Relaxed structures: InTe

In InTe, one In atom in 27 was replaced by As or Pd. All runs used one cell of 54 atoms, in which the atoms and the lattice relaxed.

InTe (Fm-3m), relaxed in rMS-RPBEl (VASP):
{"group": "Fm-3m", "cell": {"a": 6.235}, "sites": [["In", "4a", 0, 0, 0], ["Te", "4b", 0, 0, 0.5]]}

As substituting for In in InTe (Fm-3m), 1 in 27, relaxed in r2SCAN (our DFT code):
{"group": "Fm-3m", "cell": {"a": 18.685}, "sites": [["As", "4a", 0, 0, 0], ["In", "24e", 0, 0, 0.3313], ["In", "32f", 0.1664, 0.1664, 0.3336], ["In", "48h", 0, 0.1665, 0.1665], ["Te", "4b", 0, 0, 0.5], ["Te", "24e", 0, 0, 0.1605], ["Te", "32f", 0.1664, 0.1664, 0.1664], ["Te", "48i", 0, 0.1679, 0.3321]]}

As substituting for In in InTe (Fm-3m), 1 in 27, relaxed in PBEsol (our DFT code):
{"group": "Fm-3m", "cell": {"a": 18.465}, "sites": [["As", "4a", 0, 0, 0], ["In", "24e", 0, 0, 0.3308], ["In", "32f", 0.1666, 0.1666, 0.3334], ["In", "48h", 0, 0.1666, 0.1666], ["Te", "4b", 0, 0, 0.5], ["Te", "24e", 0, 0, 0.1602], ["Te", "32f", 0.1665, 0.1665, 0.1665], ["Te", "48i", 0, 0.1673, 0.3327]]}

As substituting for In in InTe (Fm-3m), 1 in 27, relaxed in rMS-RPBEl (VASP):
{"group": "Fm-3m", "cell": {"a": 18.677}, "sites": [["As", "4a", 0, 0, 0], ["In", "24e", 0, 0, 0.3307], ["In", "32f", 0.1664, 0.1664, 0.3336], ["In", "48h", 0, 0.1665, 0.1665], ["Te", "4b", 0, 0, 0.5], ["Te", "24e", 0, 0, 0.1591], ["Te", "32f", 0.1664, 0.1664, 0.1664], ["Te", "48i", 0, 0.1679, 0.3321]]}

As substituting for In in InTe (Fm-3m), 1 in 27, relaxed in HSE06 (our DFT code):
{"group": "Fm-3m", "cell": {"a": 18.652}, "sites": [["As", "4a", 0, 0, 0], ["In", "24e", 0, 0, 0.3326], ["In", "32f", 0.1662, 0.1662, 0.3338], ["In", "48h", 0, 0.1664, 0.1664], ["Te", "4b", 0, 0, 0.5], ["Te", "24e", 0, 0, 0.1576], ["Te", "32f", 0.1651, 0.1651, 0.1651], ["Te", "48i", 0, 0.1702, 0.3298]]}

Pd substituting for In in InTe (Fm-3m), 1 in 27, relaxed in r2SCAN (our DFT code):
{"group": "Fm-3m", "cell": {"a": 18.614}, "sites": [["In", "24e", 0, 0, 0.3286], ["In", "32f", 0.1665, 0.1665, 0.3335], ["In", "48h", 0, 0.1658, 0.1658], ["Pd", "4a", 0, 0, 0], ["Te", "4b", 0, 0, 0.5], ["Te", "24e", 0, 0, 0.1551], ["Te", "32f", 0.1662, 0.1662, 0.1662], ["Te", "48i", 0, 0.168, 0.332]]}

Pd substituting for In in InTe (Fm-3m), 1 in 27, relaxed in PBEsol (our DFT code):
{"group": "Fm-3m", "cell": {"a": 18.401}, "sites": [["In", "24e", 0, 0, 0.328], ["In", "32f", 0.1666, 0.1666, 0.3334], ["In", "48h", 0, 0.166, 0.166], ["Pd", "4a", 0, 0, 0], ["Te", "4b", 0, 0, 0.5], ["Te", "24e", 0, 0, 0.1533], ["Te", "32f", 0.1662, 0.1662, 0.1662], ["Te", "48i", 0, 0.1679, 0.3321]]}

Pd substituting for In in InTe (Fm-3m), 1 in 27, relaxed in rMS-RPBEl (VASP):
{"group": "Fm-3m", "cell": {"a": 18.604}, "sites": [["In", "24e", 0, 0, 0.3282], ["In", "32f", 0.1665, 0.1665, 0.3335], ["In", "48h", 0, 0.1659, 0.1659], ["Pd", "4a", 0, 0, 0], ["Te", "4b", 0, 0, 0.5], ["Te", "24e", 0, 0, 0.152], ["Te", "32f", 0.1661, 0.1661, 0.1661], ["Te", "48i", 0, 0.1683, 0.3317]]}

Pd substituting for In in InTe (Fm-3m), 1 in 27, relaxed in HSE06 (our DFT code):
{"group": "Fm-3m", "cell": {"a": 18.562}, "sites": [["In", "24e", 0, 0, 0.3284], ["In", "32f", 0.1665, 0.1665, 0.3335], ["In", "48h", 0, 0.1658, 0.1658], ["Pd", "4a", 0, 0, 0], ["Te", "4b", 0, 0, 0.5], ["Te", "24e", 0, 0, 0.1543], ["Te", "32f", 0.1658, 0.1658, 0.1658], ["Te", "48i", 0, 0.1685, 0.3315]]}
